Cubic Nd3Ni6Si2 from first principles

The starting structure is Materials Project mp-1190765.

VASP relaxed the atoms and the lattice in PBE, with PBE PAW potentials (Si, Ni_pv, Nd_3), a 520 eV cutoff, Gaussian smearing of 0.1 eV and 4×4×4 k-points along the computed cell's own vectors. The spins are collinear and spin–orbit coupling is left out, so no moment has an orbital part. An atom's moment is the part within a sphere round it, so the atoms' moments needn't add up to the cell's.

Computing times, on virtual CPUs of a shared Intel Xeon server
Method | k-points | Work | Runs | Total CPU time
PBE (VASP) | 4×4×4 | 1 cell of 22 atoms, relaxed | 4 | 3.2 h
A total includes any relaxation, mostly from another method's geometry, and further runs for band edges, spin states, other properties or references, whose cells and meshes can differ.

The 4f electrons of Nd are frozen in the core, as in Nd³⁺, so no computed moment includes theirs. By Hund's rules the free ion has 3.27 μB, from spin and orbit together, and a crystal's field can lower that. The PBE formation energy is against the pure elements, each relaxed by the same method, and has no fitted corrections. In a test on known compounds, such values lay typically 0.05 eV per atom from measured enthalpies, and over 0.18 in one case of ten. It doesn't show whether the crystal is stable against other compounds.

The crystal is cubic (Im-3m). Its 22-atom cell in fractional coordinates:
a, b, c = 7.734, 7.734, 7.734 Å; α, β, γ = 109.47°, 109.47°, 109.47°
Si 0 0 0.5
Si 0 0.5 0
Si 0.5 0 0
Si 0.5 0.5 0.5
Ni 0.3295 0.3295 0.659
Ni 0.6705 0 0.3295
Ni 0 0.6705 0.3295
Ni 0.6705 0.3295 0
Ni 0.3295 0.659 0.3295
Ni 0 0.3295 0.6705
Ni 0.3295 0.6705 0
Ni 0.3295 0 0.6705
Ni 0.659 0.3295 0.3295
Ni 0.6705 0.6705 0.341
Ni 0.6705 0.341 0.6705
Ni 0.341 0.6705 0.6705
Nd 0.7141 0.7141 0
Nd 0.2859 0 0.2859
Nd 0 0.2859 0.2859
Nd 0.2859 0.2859 0
Nd 0.7141 0 0.7141
Nd 0 0.7141 0.7141

Spin moments in μB, without the 4f electrons of Nd, in the same order of atoms:
PBE: 0.00 0.00 0.00 0.00 0.00 0.00 0.00 0.00 0.00 0.00 0.00 0.00 0.00 0.00 0.00 0.00 0.00 0.00 0.00 0.00 0.00 0.00

Net spin moment of the 22-atom cell, without the 4f electrons of Nd: PBE gives 0.00 μB
Formation energy: PBE gives −0.540 eV/atom
Volume: PBE gives 16.18 Å³ per atom

In PBE the state given has no atom with a moment of 0.1 μB or more, and no gap or one of under 0.1 eV. Its spins started with sizes of 1.5 μB on Ni. The crystal was first relaxed from a start with parallel spins, and two other patterns of signs were then tried at that geometry. Both ended with much the same moments as the first. An order that wasn't tried may lie lower. The relaxation kept the symmetry of the atoms and their starting spins. Any distortions of under 0.02 Å were then averaged out.